Relaxed structures: NbB2

In NbB2, a fraction x of the Nb atoms was replaced by W. Every composition used one cell of 9 atoms with 3 of these sites, and the atoms and the lattice relaxed.

Nb2WB6 (R-3m), relaxed in PBEsol (VASP):
{"group": "R-3m", "cell": {"a": 5.32, "c": 9.862}, "sites": [["B", "18g", 0, 0.3356, 0.5], ["Nb", "6c", 0, 0, 0.3394], ["W", "3a", 0, 0, 0]]}

NbW2B6 (R-3m), relaxed in PBEsol (VASP):
{"group": "R-3m", "cell": {"a": 5.293, "c": 9.84}, "sites": [["B", "18g", 0, 0.3287, 0.5], ["Nb", "3a", 0, 0, 0], ["W", "6c", 0, 0, 0.3202]]}
